Relaxed structures: NbH

Films of NbH with (001) faces were cut to different thicknesses. Each has the bulk's composition, and bare surfaces. The in-plane lattice was held at the bulk's, and all atoms relaxed.

NbH (I4/mmm), relaxed in PBEsol (GPAW):
{"group": "I4/mmm", "cell": {"a": 3.159, "c": 3.922}, "sites": [["H", "2b", 0, 0, 0.5], ["Nb", "2a", 0, 0, 0]]}

The (001) surface of NbH (I4/mmm), 5.9 Å film, relaxed in PBEsol (GPAW):
6
Lattice="3.1587 0 0 0 3.1587 0 0 0 16.9269" pbc="T T F"
H 0 0 6.414
Nb 1.579 1.579 6.643
Nb 0 0 8.463
H 1.579 1.579 8.463
Nb 1.579 1.579 10.284
H 0 0 10.513

The (001) surface of NbH (I4/mmm), 7.9 Å film, relaxed in PBEsol (GPAW):
8
Lattice="3.1587 0 0 0 3.1587 0 0 0 18.8903" pbc="T T F"
H 0 0 6.394
Nb 1.579 1.579 6.651
Nb 0 0 8.392
H 1.579 1.579 8.52
H 0 0 10.371
Nb 1.579 1.579 10.499
Nb 0 0 12.239
H 1.579 1.579 12.496

The (001) surface of NbH (I4/mmm), 9.8 Å film, relaxed in PBEsol (GPAW):
10
Lattice="3.1587 0 0 0 3.1587 0 0 0 20.8538" pbc="T T F"
H 0 0 6.414
Nb 1.579 1.579 6.64
Nb 0 0 8.434
H 1.579 1.579 8.503
H 0 0 10.427
Nb 1.579 1.579 10.427
Nb 0 0 12.42
H 1.579 1.579 12.351
Nb 1.579 1.579 14.214
H 0 0 14.44

The (001) surface of NbH (I4/mmm), 11.8 Å film, relaxed in PBEsol (GPAW):
12
Lattice="3.1587 0 0 0 3.1587 0 0 0 22.8172" pbc="T T F"
H 0 0 6.42
Nb 1.579 1.579 6.651
Nb 0 0 8.438
H 1.579 1.579 8.515
H 0 0 10.416
Nb 1.579 1.579 10.456
Nb 0 0 12.361
H 1.579 1.579 12.401
H 0 0 14.303
Nb 1.579 1.579 14.379
Nb 0 0 16.166
H 1.579 1.579 16.397
